Crystal record: MoIrGe (F-43m)

MoIrGe was modelled from TiIrGe (F-43m) by replacing Ti by Mo.

Method
r2SCAN: meta-GGA DFT (our DFT code), gave the structure
HSE06: hybrid DFT (our DFT code), relaxed for itself

Computing times, on virtual CPUs of a shared AMD EPYC server
Method | k-points | One run
r2SCAN (our DFT code) | 10×10×10 | 12 s on 1 CPU
HSE06 (our DFT code) | 8×8×8 | 43 s on 2 CPUs
HISS+SOC (our DFT code) | 8×8×8 | 95 s on 8 CPUs
RPA@r2SCAN (VASP) | n/a | not given
PBEsol+DMFT (w2dynamics) | 18×18×18 | not given
One run is the wall time to compute the 3-atom cell from scratch, at fixed geometry with those k-points, plus any analysis of its bands, orbitals and charges, which differs between methods. The RPA's time for a cell covers about twenty starts of its program, on the primitive cell and several k-meshes, which count as one run. DMFT's k-points and times are for primitive cells, which can have fewer atoms, and one run covers its bands and all the iterations of its loop.

The plasma energy is the unscreened one, from the bands' slopes on the Fermi surface, which was sampled on a fine grid of its own, and not on the k-mesh. It is not the plasmon's energy, which is shifted by transitions between bands. Among metals that have been measured, Drude fits to optical data mostly come within 10% of such values for simple and noble metals. They are up to about 40% lower for transition metals and their compounds, and lower still for strongly correlated ones. Spin-orbit coupling can matter with Ir: in tests on metals with 5d elements, it lowered the plasma energy by 5% typically and 17% at most. The resistivity is only the part that phonons cause in a perfect, ordered crystal, by the Boltzmann equation with harmonic phonons and no thermal expansion. In tests, half of 74 compounds measured 1.1 to 2 times r2SCAN's value, or 1.2 to 2.1 times PBEsol's, in part from their defects. A quarter measured more, carbides often several times as much, and a few about a third less than was computed. Spin-orbit coupling is left out, and can matter with Ir: in tests with Ta, W, Re, Ir and Pt, leaving it out put the resistivity 4 to 36% low. HSE06 tends to make a metal's bands too wide and its moments too large, so a GGA is often nearer to measurement.

Structure
The crystal is cubic (F-43m). Its primitive cell in extended XYZ format, in Å:
3
Lattice="0 2.9508 2.9508 2.9508 0 2.9508 2.9508 2.9508 0" pbc="T T T"
Mo 0 0 0
Ge 2.951 2.951 2.951
Ir 4.426 4.426 4.426

Properties
Property | Method and value
Formation energy (eV/atom) | r2SCAN gives −0.165, HSE06 gives −0.156
Volume per atom (Å³) | r2SCAN gives 17.13, HSE06 gives 16.89
Resistivity from phonons at 300 K (mean over directions), in μΩ cm | r2SCAN gives 32.9
Drude plasma energy (mean over directions), in eV | r2SCAN gives 4.56

It has no band gap in r2SCAN, and the states at the Fermi level are mainly Mo d. It has none in HSE06 or HISS+SOC either. Dynamical mean-field theory (PBEsol+DMFT in w2dynamics; U = 3.2 eV and J = 0.53 eV on Mo d) describes the paramagnet at 600 K. Such results depend on U and J. The paramagnet is a Fermi liquid. It has a mass enhancement of 1.2 and no large unscreened d moment.

Stability
At 0 K, r2SCAN finds no imaginary vibration in a supercell of 192 atoms. The RPA's numerical error is about 5 meV per atom in a crystal with a clear gap and 15 in one without, or at times three times that, so it doesn't resolve smaller differences. In RPA@r2SCAN (VASP), at the r2SCAN geometry, this crystal's formation energy from the elements is −0.086 eV/atom.